Relaxed structures: RbKAg2Te2

In RbKAg2Te2, a fraction x of the K atoms was replaced by Cs. Every composition used one cell of 12 atoms with 2 of these sites, and the atoms and the lattice relaxed.

RbKAg2Te2 (C2/m), relaxed in HSE06 (our DFT code):
{"group": "C2/m", "cell": {"a": 8.339, "b": 4.818, "c": 10.111, "beta": 90.0}, "sites": [["Ag", "4i", 0.1668, 0.5, 0.7388], ["K", "2c", 0, 0, 0.5], ["Rb", "2a", 0, 0, 0], ["Te", "4i", 0.1668, 0.5, 0.2587]]}

RbKAg2Te2 (C2/m), relaxed in PBEsol (our DFT code):
{"group": "C2/m", "cell": {"a": 8.19, "b": 4.736, "c": 9.914, "beta": 90.01}, "sites": [["Ag", "4i", 0.167, 0.5, 0.7389], ["K", "2c", 0, 0, 0.5], ["Rb", "2a", 0, 0, 0], ["Te", "4i", 0.1666, 0.5, 0.2587]]}

RbKAg2Te2 (C2/m), relaxed in r2SCAN (our DFT code):
{"group": "C2/m", "cell": {"a": 8.323, "b": 4.81, "c": 9.934, "beta": 90.01}, "sites": [["Ag", "4i", 0.1668, 0.5, 0.7379], ["K", "2c", 0, 0, 0.5], ["Rb", "2a", 0, 0, 0], ["Te", "4i", 0.1666, 0.5, 0.2596]]}

RbKAg2Te2 (C2/m), relaxed in PBEsol+D3 (SIESTA):
{"group": "C2/m", "cell": {"a": 8.248, "b": 4.768, "c": 9.426, "beta": 90.0}, "sites": [["Ag", "4i", 0.1669, 0.5, 0.7297], ["K", "2c", 0, 0, 0.5], ["Rb", "2a", 0, 0, 0], ["Te", "4i", 0.1666, 0.5, 0.2633]]}

Rb2CsKAg4Te4 (C2/m), relaxed in PBEsol (our DFT code):
{"group": "C2/m", "cell": {"a": 22.219, "b": 4.743, "c": 8.214, "beta": 111.48}, "sites": [["Ag", "4i", 0.1256, 0.5, 0.2939], ["Ag", "4i", 0.1264, 0, 0.7943], ["Cs", "2a", 0, 0, 0], ["K", "2d", 0, 0.5, 0.5], ["Rb", "4i", 0.2499, 0.5, 0.7483], ["Te", "4i", 0.1237, 0, 0.4604], ["Te", "4i", 0.1282, 0.5, 0.9613]]}

Rb2CsKAg4Te4 (C2/m), relaxed in r2SCAN (our DFT code):
{"group": "C2/m", "cell": {"a": 22.385, "b": 4.819, "c": 8.355, "beta": 111.64}, "sites": [["Ag", "4i", 0.1259, 0.5, 0.2941], ["Ag", "4i", 0.1269, 0, 0.795], ["Cs", "2a", 0, 0, 0], ["K", "2d", 0, 0.5, 0.5], ["Rb", "4i", 0.2498, 0.5, 0.7476], ["Te", "4i", 0.1235, 0, 0.4609], ["Te", "4i", 0.129, 0.5, 0.9619]]}

Rb2CsKAg4Te4 (C2/m), relaxed in PBEsol+D3 (SIESTA):
{"group": "C2/m", "cell": {"a": 21.593, "b": 4.764, "c": 8.267, "beta": 112.2}, "sites": [["Ag", "4i", 0.1255, 0.5, 0.294], ["Ag", "4i", 0.1265, 0, 0.795], ["Cs", "2a", 0, 0, 0], ["K", "2d", 0, 0.5, 0.5], ["Rb", "4i", 0.2495, 0.5, 0.7465], ["Te", "4i", 0.1227, 0, 0.4602], ["Te", "4i", 0.1293, 0.5, 0.9628]]}

RbCsAg2Te2 (C2/m), relaxed in HSE06 (our DFT code):
{"group": "C2/m", "cell": {"a": 8.384, "b": 4.843, "c": 10.853, "beta": 90.0}, "sites": [["Ag", "4i", 0.1668, 0.5, 0.2391], ["Cs", "2c", 0, 0, 0.5], ["Rb", "2a", 0, 0, 0], ["Te", "4i", 0.1668, 0.5, 0.7595]]}

RbCsAg2Te2 (C2/m), relaxed in PBEsol (our DFT code):
{"group": "C2/m", "cell": {"a": 8.221, "b": 4.754, "c": 10.633, "beta": 90.01}, "sites": [["Ag", "4i", 0.1671, 0.5, 0.2397], ["Cs", "2c", 0, 0, 0.5], ["Rb", "2a", 0, 0, 0], ["Te", "4i", 0.1665, 0.5, 0.7591]]}

RbCsAg2Te2 (C2/m), relaxed in r2SCAN (our DFT code):
{"group": "C2/m", "cell": {"a": 8.364, "b": 4.833, "c": 10.735, "beta": 90.01}, "sites": [["Ag", "4i", 0.1669, 0.5, 0.2383], ["Cs", "2c", 0, 0, 0.5], ["Rb", "2a", 0, 0, 0], ["Te", "4i", 0.1666, 0.5, 0.7607]]}
